Computed properties of TaRuVN3 (P3)

This crystal was built from TaNbVN3 (P3; itself made from TaN by substitution) by replacing Nb by Ru.

Our DFT code relaxed the cell in r2SCAN, with our DFT code's soft PAW datasets, plane waves to 500 eV, Gaussian smearing of 0.1 eV. That geometry also served for the hybrid HSE06 (our DFT code). A copy was also relaxed with PBEsol (our DFT code).

Computing times, on virtual CPUs of a shared AMD EPYC server
Method | k-points | One run
r2SCAN (our DFT code) | 7×7×6 | 87 s on 1 CPU
PBEsol (our DFT code) | 7×7×6 | 48 s on 1 CPU
SCAN+rVV10 (VASP) | 7×7×6 | not given
MS2 (VASP) | 7×7×6 | not given
HSE06 (our DFT code) | 7×7×6 | 95 s on 6 CPUs
PBEsol+DMFT (w2dynamics) | 8×8×6 | not given
One run is the wall time to compute the 12-atom cell from scratch, at fixed geometry with those k-points, plus any analysis of its bands, orbitals and charges, which differs between methods. DMFT's k-points and times are for primitive cells, which can have fewer atoms, and one run covers its bands and all the iterations of its loop.

A machine-learned potential finds that this structure, once disturbed, distorts and gains at least 51 meV per atom. HSE06 tends to make a metal's bands too wide and its moments too large, so a GGA is often nearer to measurement. The density of states is a broadened average over interpolated bands, and can be 20% or more from the value at the Fermi level itself.

{"space_group": "P3 (No. 143)", "abc_angstrom": [5.098, 5.098, 5.558], "angles": [90, 90, 120], "sites": [["N", "3d", 0.3898, 0.0112, 0.007], ["N", "3d", 0.3985, 0.0133, 0.5], ["V", "1c", 0.6667, 0.3333, 0.2559], ["V", "1c", 0.6667, 0.3333, 0.7694], ["Ru", "1a", 0, 0, 0.9247], ["Ru", "1b", 0.3333, 0.6667, 0.2705], ["Ta", "1a", 0, 0, 0.494], ["Ta", "1b", 0.3333, 0.6667, 0.7645]]}

Formation energy (eV/atom): r2SCAN gives −0.613, PBEsol gives −0.623
Volume per atom (Å³): r2SCAN gives 10.42, PBEsol gives 10.22
Density of states within 0.4 eV of E_F (states/eV per atom): r2SCAN gives 0.53, HSE06 gives 0.29, PBEsol gives 0.57
Highest phonon at Γ (cm⁻¹): PBEsol gives 672

It has no band gap in r2SCAN, and the states at the Fermi level are mainly V d and Ru d. It has none in HSE06 either. Dynamical mean-field theory (PBEsol+DMFT in w2dynamics; U = 4.8 eV and J = 0.62 eV on Ru d; U = 5.8 eV and J = 0.64 eV on V d; a static U of 6 eV on N p) describes the paramagnet at 600 K. Such results depend on U and J, and some true Mott insulators stay metals. The paramagnet is a Fermi liquid. It has a mass enhancement of 1.2 and no large unscreened d moment.

At 0 K, PBEsol finds a vibration that is very soft or unstable.